Relaxed structures: SbSeBr

In SbSeBr, every Sb atom was replaced by P, As or Bi. Each began in the structure of SbSeBr, and the atoms and the lattice relaxed within its symmetry.

SbSeBr (R3m), relaxed in rev-vdW-DF2 (VASP):
{"group": "R3m", "cell": {"a": 4.031, "c": 19.393}, "sites": [["Br", "3a", 0, 0, 0.7654], ["Sb", "3a", 0, 0, 0.9993], ["Se", "3a", 0, 0, 0.2526]]}

SbSeBr (R3m), relaxed in LDA (GPAW):
{"group": "R3m", "cell": {"a": 3.96, "c": 18.786}, "sites": [["Br", "3a", 0, 0, 0.7665], ["Sb", "3a", 0, 0, 0.9993], ["Se", "3a", 0, 0, 0.2514]]}

SbSeBr (R3m), relaxed in r2SCAN+D3(BJ) (VASP):
{"group": "R3m", "cell": {"a": 4.014, "c": 19.471}, "sites": [["Br", "3a", 0, 0, 0.7639], ["Sb", "3a", 0, 0, 0.9991], ["Se", "3a", 0, 0, 0.2541]]}

SbSeBr (R3m), relaxed in HSE06+D3(BJ) (VASP):
{"group": "R3m", "cell": {"a": 3.957, "c": 19.02}, "sites": [["Br", "3a", 0, 0, 0.2345], ["Sb", "3a", 0, 0, 0.0007], ["Se", "3a", 0, 0, 0.7475]]}

PSeBr (R3m), relaxed in r2SCAN+D3(BJ) (VASP):
{"group": "R3m", "cell": {"a": 3.632, "c": 18.86}, "sites": [["Br", "3a", 0, 0, 0.2412], ["P", "3a", 0, 0, 0.0013], ["Se", "3a", 0, 0, 0.7402]]}

PSeBr (R3m), relaxed in HSE06+D3(BJ) (VASP):
{"group": "R3m", "cell": {"a": 3.574, "c": 18.454}, "sites": [["Br", "3a", 0, 0, 0.7595], ["P", "3a", 0, 0, 0.9989], ["Se", "3a", 0, 0, 0.2589]]}

AsSeBr (R3m), relaxed in LDA (GPAW):
{"group": "R3m", "cell": {"a": 3.712, "c": 18.481}, "sites": [["As", "3a", 0, 0, 0.9993], ["Br", "3a", 0, 0, 0.7627], ["Se", "3a", 0, 0, 0.2552]]}

AsSeBr (R3m), relaxed in r2SCAN+D3(BJ) (VASP):
{"group": "R3m", "cell": {"a": 3.756, "c": 19.107}, "sites": [["As", "3a", 0, 0, 0.0011], ["Br", "3a", 0, 0, 0.2393], ["Se", "3a", 0, 0, 0.7425]]}

AsSeBr (R3m), relaxed in HSE06+D3(BJ) (VASP):
{"group": "R3m", "cell": {"a": 3.705, "c": 18.694}, "sites": [["As", "3a", 0, 0, 0.999], ["Br", "3a", 0, 0, 0.7618], ["Se", "3a", 0, 0, 0.2563]]}

BiSeBr (R3m), relaxed in rev-vdW-DF2 (VASP):
{"group": "R3m", "cell": {"a": 4.14, "c": 19.468}, "sites": [["Bi", "3a", 0, 0, 0.0007], ["Br", "3a", 0, 0, 0.2342], ["Se", "3a", 0, 0, 0.7479]]}

BiSeBr (R3m), relaxed in r2SCAN+D3(BJ) (VASP):
{"group": "R3m", "cell": {"a": 4.129, "c": 19.516}, "sites": [["Bi", "3a", 0, 0, 0.0009], ["Br", "3a", 0, 0, 0.2355], ["Se", "3a", 0, 0, 0.7464]]}

BiSeBr (R3m), relaxed in HSE06+D3(BJ) (VASP):
{"group": "R3m", "cell": {"a": 4.076, "c": 19.026}, "sites": [["Bi", "3a", 0, 0, 0.0008], ["Br", "3a", 0, 0, 0.2336], ["Se", "3a", 0, 0, 0.7484]]}

AsSeBr (R3m), held on the lattice of SbSeBr, relaxed in rev-vdW-DF2 (VASP):
{"group": "R3m", "cell": {"a": 4.031, "c": 19.391}, "sites": [["As", "3a", 0, 0, 0.9992], ["Br", "3a", 0, 0, 0.7557], ["Se", "3a", 0, 0, 0.2623]]}

AsSeBr (R3m), held on the lattice of SbSeBr, relaxed in r2SCAN+D3(BJ) (VASP):
{"group": "R3m", "cell": {"a": 4.014, "c": 19.473}, "sites": [["As", "3a", 0, 0, 0.999], ["Br", "3a", 0, 0, 0.7543], ["Se", "3a", 0, 0, 0.2639]]}

AsSeBr (R3m), held on the lattice of SbSeBr, relaxed in HSE06+D3(BJ) (VASP):
{"group": "R3m", "cell": {"a": 3.957, "c": 19.025}, "sites": [["As", "3a", 0, 0, 0.0008], ["Br", "3a", 0, 0, 0.2446], ["Se", "3a", 0, 0, 0.7373]]}
